Relaxed structures: Ni8GeSi3

In Ni8GeSi3 at 4 GPa, every Ni atom was replaced by Co, Pd or Pt. Each began in the structure of Ni8GeSi3, and the atoms and the lattice relaxed at 4 GPa within its symmetry.

Ni8GeSi3 (Imm2), at 4 GPa, relaxed in r2SCAN (VASP):
{"group": "Imm2", "cell": {"a": 3.877, "b": 9.84, "c": 6.723}, "sites": [["Ge", "2b", 0, 0.5, 0.6652], ["Ni", "2a", 0, 0, 0.3395], ["Ni", "2b", 0, 0.5, 0.3279], ["Ni", "4d", 0, 0.1264, 0.9986], ["Ni", "4d", 0, 0.2439, 0.6664], ["Ni", "4d", 0, 0.3742, 0.0012], ["Si", "2a", 0, 0, 0.6685], ["Si", "4d", 0, 0.2498, 0.3333]]}

Co8GeSi3 (Imm2), at 4 GPa, relaxed in PBEsol (VASP):
{"group": "Imm2", "cell": {"a": 3.855, "b": 9.649, "c": 6.676}, "sites": [["Co", "2a", 0, 0, 0.3392], ["Co", "2b", 0, 0.5, 0.3284], ["Co", "4d", 0, 0.1266, 0.9989], ["Co", "4d", 0, 0.2463, 0.6664], ["Co", "4d", 0, 0.3746, 0.001], ["Ge", "2b", 0, 0.5, 0.6653], ["Si", "2a", 0, 0, 0.6686], ["Si", "4d", 0, 0.2499, 0.3331]]}

Pd8GeSi3 (Imm2), at 4 GPa, relaxed in PBEsol (VASP):
{"group": "Imm2", "cell": {"a": 3.806, "b": 10.807, "c": 8.137}, "sites": [["Ge", "2b", 0, 0.5, 0.6262], ["Pd", "2a", 0, 0, 0.3106], ["Pd", "2b", 0, 0.5, 0.2965], ["Pd", "4d", 0, 0.127, 0.0101], ["Pd", "4d", 0, 0.2278, 0.6977], ["Pd", "4d", 0, 0.3741, 0.9875], ["Si", "2a", 0, 0, 0.6133], ["Si", "4d", 0, 0.254, 0.3814]]}

Pt8GeSi3 (Imm2), at 4 GPa, relaxed in PBEsol (VASP):
{"group": "Imm2", "cell": {"a": 4.036, "b": 12.291, "c": 7.09}, "sites": [["Ge", "2b", 0, 0.5, 0.6538], ["Pt", "2a", 0, 0, 0.342], ["Pt", "2b", 0, 0.5, 0.3209], ["Pt", "4d", 0, 0.125, 0.0042], ["Pt", "4d", 0, 0.2432, 0.6704], ["Pt", "4d", 0, 0.3721, 0.9978], ["Si", "2a", 0, 0, 0.6706], ["Si", "4d", 0, 0.212, 0.3339]]}

Pt8GeSi3 (Imm2), at 4 GPa, relaxed in r2SCAN (VASP):
{"group": "Imm2", "cell": {"a": 3.963, "b": 12.823, "c": 7.115}, "sites": [["Ge", "2b", 0, 0.5, 0.6446], ["Pt", "2a", 0, 0, 0.3372], ["Pt", "2b", 0, 0.5, 0.3166], ["Pt", "4d", 0, 0.1255, 0.0075], ["Pt", "4d", 0, 0.243, 0.6753], ["Pt", "4d", 0, 0.372, 0.9995], ["Si", "2a", 0, 0, 0.6627], ["Si", "4d", 0, 0.2044, 0.3372]]}
